Tetragonal CaHgC4N4S4 from first principles

CaHgC4N4S4 was derived from CdHgC4N4S4 (I-4) by replacing Cd by Ca.

How was it computed?
r2SCAN: meta-GGA DFT (our DFT code), gave the structure
HSE06: hybrid DFT (our DFT code), at the r2SCAN geometry

Computing times, on virtual CPUs of a shared AMD EPYC server
Method | k-points | One run
r2SCAN (our DFT code) | 6×6×6 | 1.8 min on 1 CPU
r2SCAN+SOC (our DFT code) | 6×6×6 | 2.5 min on 2 CPUs
OFR2 (VASP) | 6×6×6 | not given
DD-RSH-CAM (our DFT code) | 3×3×3 | 2.2 min on 1 CPU
HSE06 (our DFT code) | 4×4×4 | 93 s on 2 CPUs
One run is the wall time to compute the 14-atom cell from scratch, at fixed geometry with those k-points, plus any analysis of its bands, orbitals and charges, which differs between methods. One run of DD-RSH-CAM (our DFT code) leaves out the run for its permittivity. Semilocal runs correct the energies, forces and stresses of HSE06 (our DFT code) for a coarse k-mesh, and a single run's time leaves them out.

A machine-learned potential finds that this structure, once disturbed, distorts and gains at least 11 meV per atom. Spin-orbit coupling is left out of the properties listed below, though the crystal holds Hg. The formation energy's elemental references include diamond-cubic C and the S8 molecule. The HSE06 k-mesh is coarse, which can put its gap about 0.05 eV off.

Where are the atoms?
The crystal is tetragonal (I-4). Its primitive cell in POSCAR format:
CaHgC4N4S4
1.0
0 0 -4.001
5.9456 -5.9456 -2.0005
-5.9456 -5.9456 2.0005
C N S Ca Hg
4 4 4 1 1
Direct
0.5772 0.1677 0.6554
0.2552 0.6554 0.8323
0.0895 0.8323 0.3446
0.0782 0.3446 0.1677
0.5882 0.2876 0.6021
0.1242 0.6021 0.7124
0.2737 0.7124 0.3979
0.0139 0.3979 0.2876
0.5536 0.9998 0.7259
0.4467 0.7259 0.0002
0.8274 0.0002 0.2741
0.1724 0.2741 0.9998
0.75 0.5 0.5
0 0 0

What does the calculation predict?
Property | r2SCAN | HSE06
Band gap (eV) | 2.68 | 3.42
Formation energy (eV/atom) | −0.179 | n/a
Volume per atom (Å³) | 20.21 | n/a
Harmonic-mean electron mass (m_e) | 1.748 | 1.510

In r2SCAN the valence edge is mainly S p and N p; the conduction edge is mainly Hg s and S p. The hybrid DD-RSH-CAM in our DFT code disagrees on the band gap, giving 4.78 eV. OFR2 in the program VASP disagrees on the volume per atom, giving 18.62 Å³. Local-orbital LDA in the program SIESTA has no result, as its relaxation didn't settle in 14 steps. The machine-learned potential SevenNet-l3i5 has no result, as it relaxes the parent to another structure.

What is known of its stability?
At 0 K, r2SCAN finds it unstable, with imaginary vibration at the zone centre (down to 63i cm⁻¹).